Relaxed structures: Ca3CoC4

In Ca3CoC4, every Co atom was replaced by Mn, Rh or Ir. Each began in the structure of Ca3CoC4, and the atoms and the lattice relaxed within its symmetry.

Ca3CoC4 (C2/m), relaxed in AM05 (VASP):
{"group": "C2/m", "cell": {"a": 15.036, "b": 3.559, "c": 4.619, "beta": 104.25}, "sites": [["C", "4i", 0.0951, 0.5, 0.3276], ["C", "4i", 0.1556, 0.5, 0.166], ["Ca", "2a", 0, 0, 0], ["Ca", "4i", 0.1699, 0, 0.711], ["Co", "2d", 0, 0.5, 0.5]]}

Ca3MnC4 (C2/m), spin-polarized, relaxed in PBEsol (our DFT code):
{"group": "C2/m", "cell": {"a": 14.884, "b": 3.629, "c": 4.677, "beta": 106.58}, "sites": [["C", "4i", 0.0968, 0.5, 0.3149], ["C", "4i", 0.1483, 0.5, 0.1257], ["Ca", "2a", 0, 0, 0], ["Ca", "4i", 0.1734, 0, 0.711], ["Mn", "2d", 0, 0.5, 0.5]]}

Ca3MnC4 (C2/m), spin-polarized, relaxed in HSEsol (our DFT code):
{"group": "C2/m", "cell": {"a": 15.028, "b": 3.602, "c": 4.796, "beta": 106.25}, "sites": [["C", "4i", 0.0979, 0.5, 0.316], ["C", "4i", 0.1488, 0.5, 0.1333], ["Ca", "2a", 0, 0, 0], ["Ca", "4i", 0.1747, 0, 0.7112], ["Mn", "2d", 0, 0.5, 0.5]]}

Ca3RhC4 (C2/m), relaxed in PBEsol (our DFT code):
{"group": "C2/m", "cell": {"a": 16.878, "b": 3.706, "c": 4.024, "beta": 96.67}, "sites": [["C", "4i", 0.1043, 0.5, 0.3181], ["C", "4i", 0.1765, 0.5, 0.2391], ["Ca", "2a", 0, 0, 0], ["Ca", "4i", 0.1759, 0, 0.7253], ["Rh", "2d", 0, 0.5, 0.5]]}

Ca3RhC4 (C2/m), relaxed in HSEsol (our DFT code):
{"group": "C2/m", "cell": {"a": 16.936, "b": 3.715, "c": 4.0, "beta": 95.74}, "sites": [["C", "4i", 0.1049, 0.5, 0.3201], ["C", "4i", 0.1766, 0.5, 0.2428], ["Ca", "2a", 0, 0, 0], ["Ca", "4i", 0.176, 0, 0.7279], ["Rh", "2d", 0, 0.5, 0.5]]}

Ca3IrC4 (C2/m), relaxed in PBEsol (our DFT code):
{"group": "C2/m", "cell": {"a": 15.23, "b": 3.573, "c": 4.762, "beta": 104.66}, "sites": [["C", "4i", 0.1014, 0.5, 0.3172], ["C", "4i", 0.16, 0.5, 0.1607], ["Ca", "2a", 0, 0, 0], ["Ca", "4i", 0.169, 0, 0.716], ["Ir", "2d", 0, 0.5, 0.5]]}

Ca3IrC4 (C2/m), relaxed in AM05 (VASP):
{"group": "C2/m", "cell": {"a": 15.238, "b": 3.584, "c": 4.785, "beta": 104.8}, "sites": [["C", "4i", 0.1013, 0.5, 0.3172], ["C", "4i", 0.1598, 0.5, 0.161], ["Ca", "2a", 0, 0, 0], ["Ca", "4i", 0.1685, 0, 0.7155], ["Ir", "2d", 0, 0.5, 0.5]]}

Ca3IrC4 (C2/m), relaxed in HSEsol (our DFT code):
{"group": "C2/m", "cell": {"a": 15.24, "b": 3.584, "c": 4.759, "beta": 104.36}, "sites": [["C", "4i", 0.1013, 0.5, 0.3172], ["C", "4i", 0.1608, 0.5, 0.1675], ["Ca", "2a", 0, 0, 0], ["Ca", "4i", 0.1684, 0, 0.7135], ["Ir", "2d", 0, 0.5, 0.5]]}

Ca3IrC4 (C2/m), relaxed in HSE06 (our DFT code):
{"group": "C2/m", "cell": {"a": 15.358, "b": 3.634, "c": 4.794, "beta": 104.29}, "sites": [["C", "4i", 0.1012, 0.5, 0.3179], ["C", "4i", 0.1614, 0.5, 0.1733], ["Ca", "2a", 0, 0, 0], ["Ca", "4i", 0.1683, 0, 0.7108], ["Ir", "2d", 0, 0.5, 0.5]]}
